Computed properties of VTiSSe3 (Pm)

This crystal was built from VPtSSe3 (Pm; itself made from PtSe2 by substitution) by replacing Pt by Ti.

Method
Structure relaxed by PBE+D3(BJ) in the program GPAW.

Computing times, on virtual CPUs of a shared server
Method | k-points | One run
PBE+D3(BJ) (GPAW) | 7×11×7 | 3.8 min on 8 CPUs
One run is the wall time to compute the 6-atom cell from scratch, at fixed geometry with those k-points, plus any analysis of its bands, orbitals and charges, which differs between methods.

The density of states is a broadened average over interpolated bands, and can be 20% or more from the value at the Fermi level itself. The formation energy's elemental references include the S8 molecule. The spins were started parallel, and another order may lie lower.

Properties
Property | PBE+D3(BJ)
Formation energy (eV/atom) | −0.964
Spin moment per atom (μB) | 0.16
Volume per atom (Å³) | 19.01
Density of states at E_F (states/eV per atom) | 0.52

It has no band gap in PBE+D3(BJ).

Structure
The crystal is monoclinic, Pm (No. 6), with a = 5.808 Å, b = 3.360 Å, c = 5.844 Å, β = 90.2°. Its sites are S 1b (0.755, 1/2, 0.838); V 1a (0.991, 0, 0.994); Se 1a (0.724, 0, 0.328), 1b (0.263, 1/2, 0.163), 1a (0.274, 0, 0.671); Ti 1b (0.994, 1/2, 0.506).